Relaxed structures: Ga2Al4P3As3

In Ga2Al4P3As3, every P atom was replaced by N or Sb. Each began in the structure of Ga2Al4P3As3, and the atoms and the lattice relaxed within its symmetry.

Ga2Al4P3As3 (Pmm2), relaxed in LDA (VASP):
{"group": "Pmm2", "cell": {"a": 3.916, "b": 3.917, "c": 16.55}, "sites": [["Al", "1a", 0, 0, 0.3395], ["Al", "1a", 0, 0, 0.6624], ["Al", "1a", 0, 0, 0.9951], ["Al", "1d", 0.5, 0.5, 0.501], ["As", "1b", 0, 0.5, 0.2531], ["As", "1c", 0.5, 0, 0.0815], ["As", "1c", 0.5, 0, 0.7488], ["Ga", "1d", 0.5, 0.5, 0.1673], ["Ga", "1d", 0.5, 0.5, 0.8346], ["P", "1b", 0, 0.5, 0.5817], ["P", "1b", 0, 0.5, 0.9147], ["P", "1c", 0.5, 0, 0.4203]]}

Ga2Al4N3As3 (Pmm2), relaxed in PBEsol (our DFT code):
{"group": "Pmm2", "cell": {"a": 3.602, "b": 3.623, "c": 14.38}, "sites": [["Al", "1a", 0, 0, 0.035], ["Al", "1a", 0, 0, 0.3788], ["Al", "1a", 0, 0, 0.6085], ["Al", "1d", 0.5, 0.5, 0.4937], ["As", "1b", 0, 0.5, 0.2716], ["As", "1b", 0, 0.5, 0.9276], ["As", "1c", 0.5, 0, 0.7165], ["Ga", "1d", 0.5, 0.5, 0.165], ["Ga", "1d", 0.5, 0.5, 0.8222], ["N", "1b", 0, 0.5, 0.5462], ["N", "1c", 0.5, 0, 0.0942], ["N", "1c", 0.5, 0, 0.4406]]}

Ga2Al4Sb3As3 (Pmm2), relaxed in PBEsol (our DFT code):
{"group": "Pmm2", "cell": {"a": 4.184, "b": 4.184, "c": 17.699}, "sites": [["Al", "1a", 0, 0, 0.322], ["Al", "1a", 0, 0, 0.6821], ["Al", "1a", 0, 0, 0.9895], ["Al", "1d", 0.5, 0.5, 0.502], ["As", "1b", 0, 0.5, 0.2454], ["As", "1b", 0, 0.5, 0.9129], ["As", "1c", 0.5, 0, 0.7587], ["Ga", "1d", 0.5, 0.5, 0.1679], ["Ga", "1d", 0.5, 0.5, 0.8358], ["Sb", "1b", 0, 0.5, 0.5921], ["Sb", "1c", 0.5, 0, 0.0794], ["Sb", "1c", 0.5, 0, 0.4121]]}

Ga2Al4Sb3As3 (Pmm2), relaxed in LDA (VASP):
{"group": "Pmm2", "cell": {"a": 4.158, "b": 4.159, "c": 17.597}, "sites": [["Al", "1a", 0, 0, 0.3215], ["Al", "1a", 0, 0, 0.6827], ["Al", "1a", 0, 0, 0.9894], ["Al", "1d", 0.5, 0.5, 0.5021], ["As", "1b", 0, 0.5, 0.2448], ["As", "1b", 0, 0.5, 0.9128], ["As", "1c", 0.5, 0, 0.7594], ["Ga", "1d", 0.5, 0.5, 0.1677], ["Ga", "1d", 0.5, 0.5, 0.836], ["Sb", "1b", 0, 0.5, 0.5924], ["Sb", "1c", 0.5, 0, 0.0796], ["Sb", "1c", 0.5, 0, 0.4118]]}
